Relaxed structures: Zr2CoZn

In Zr2CoZn, one Zn atom in 8 was replaced by Mg, Al or In. All runs used one cell of 32 atoms, in which the atoms and the lattice relaxed.

Mg substituting for Zn in Zr2CoZn (P4/mmm), 1 in 8, spin-polarized, relaxed in PBEsol:
{"group": "I4/mmm", "cell": {"a": 6.433, "c": 26.12}, "sites": [["Co", "4e", 0, 0, 0.1299], ["Co", "4e", 0, 0, 0.3788], ["Co", "8g", 0, 0.5, 0.1262], ["Mg", "2b", 0, 0, 0.5], ["Zn", "2a", 0, 0, 0], ["Zn", "4c", 0, 0.5, 0], ["Zn", "4d", 0, 0.5, 0.25], ["Zn", "4e", 0, 0, 0.2477], ["Zr", "16m", 0.2463, 0.2463, 0.0678], ["Zr", "16m", 0.2479, 0.2479, 0.3151]]}

Mg substituting for Zn in Zr2CoZn (P4/mmm), 1 in 8, spin-polarized, relaxed in r2SCAN:
{"group": "I4mm", "cell": {"a": 6.505, "c": 26.673}, "sites": [["Co", "2a", 0, 0, 0.2528], ["Co", "2a", 0, 0, 0.5015], ["Co", "2a", 0, 0, 0.7486], ["Co", "2a", 0, 0, 0.9972], ["Co", "4b", 0, 0.5, 0.2511], ["Co", "4b", 0, 0.5, 0.4989], ["Mg", "2a", 0, 0, 0.625], ["Zn", "2a", 0, 0, 0.125], ["Zn", "2a", 0, 0, 0.3739], ["Zn", "2a", 0, 0, 0.8761], ["Zn", "4b", 0, 0.5, 0.125], ["Zn", "4b", 0, 0.5, 0.375], ["Zr", "8c", 0.2465, 0.2465, 0.1923], ["Zr", "8c", 0.2465, 0.2465, 0.0577], ["Zr", "8c", 0.2487, 0.2487, 0.8105], ["Zr", "8c", 0.2487, 0.2487, 0.4395]]}

Al substituting for Zn in Zr2CoZn (P4/mmm), 1 in 8, spin-polarized, relaxed in PBEsol:
{"group": "I4/mmm", "cell": {"a": 6.435, "c": 25.961}, "sites": [["Al", "2b", 0, 0, 0.5], ["Co", "4e", 0, 0, 0.1279], ["Co", "4e", 0, 0, 0.3791], ["Co", "8g", 0, 0.5, 0.1256], ["Zn", "2a", 0, 0, 0], ["Zn", "4c", 0, 0.5, 0], ["Zn", "4d", 0, 0.5, 0.25], ["Zn", "4e", 0, 0, 0.2479], ["Zr", "16m", 0.2476, 0.2476, 0.0666], ["Zr", "16m", 0.2481, 0.2481, 0.3155]]}

Al substituting for Zn in Zr2CoZn (P4/mmm), 1 in 8, spin-polarized, relaxed in r2SCAN:
{"group": "I4mm", "cell": {"a": 6.5, "c": 26.548}, "sites": [["Al", "2a", 0, 0, 0.625], ["Co", "2a", 0, 0, 0.2508], ["Co", "2a", 0, 0, 0.5014], ["Co", "2a", 0, 0, 0.749], ["Co", "2a", 0, 0, 0.9991], ["Co", "4b", 0, 0.5, 0.2503], ["Co", "4b", 0, 0.5, 0.4996], ["Zn", "2a", 0, 0, 0.125], ["Zn", "2a", 0, 0, 0.3742], ["Zn", "2a", 0, 0, 0.8757], ["Zn", "4b", 0, 0.5, 0.125], ["Zn", "4b", 0, 0.5, 0.375], ["Zr", "8c", 0.2479, 0.2479, 0.191], ["Zr", "8c", 0.2479, 0.2479, 0.059], ["Zr", "8c", 0.2492, 0.2492, 0.8099], ["Zr", "8c", 0.2492, 0.2492, 0.4401]]}

In substituting for Zn in Zr2CoZn (P4/mmm), 1 in 8, spin-polarized, relaxed in PBEsol:
{"group": "I4/mmm", "cell": {"a": 6.428, "c": 26.315}, "sites": [["Co", "4e", 0, 0, 0.1286], ["Co", "4e", 0, 0, 0.3752], ["Co", "8g", 0, 0.5, 0.1268], ["In", "2b", 0, 0, 0.5], ["Zn", "2a", 0, 0, 0], ["Zn", "4c", 0, 0.5, 0], ["Zn", "4d", 0, 0.5, 0.25], ["Zn", "4e", 0, 0, 0.2486], ["Zr", "16m", 0.2452, 0.2452, 0.0686], ["Zr", "16m", 0.2485, 0.2485, 0.3148]]}

In substituting for Zn in Zr2CoZn (P4/mmm), 1 in 8, spin-polarized, relaxed in r2SCAN:
{"group": "I4mm", "cell": {"a": 6.513, "c": 26.741}, "sites": [["Co", "2a", 0, 0, 0.2526], ["Co", "2a", 0, 0, 0.5], ["Co", "2a", 0, 0, 0.75], ["Co", "2a", 0, 0, 0.9974], ["Co", "4b", 0, 0.5, 0.2513], ["Co", "4b", 0, 0.5, 0.4986], ["In", "2a", 0, 0, 0.625], ["Zn", "2a", 0, 0, 0.125], ["Zn", "2a", 0, 0, 0.3742], ["Zn", "2a", 0, 0, 0.8758], ["Zn", "4b", 0, 0.5, 0.125], ["Zn", "4b", 0, 0.5, 0.375], ["Zr", "8c", 0.245, 0.245, 0.0573], ["Zr", "8c", 0.245, 0.245, 0.1927], ["Zr", "8c", 0.2491, 0.2491, 0.8107], ["Zr", "8c", 0.2491, 0.2491, 0.4393]]}
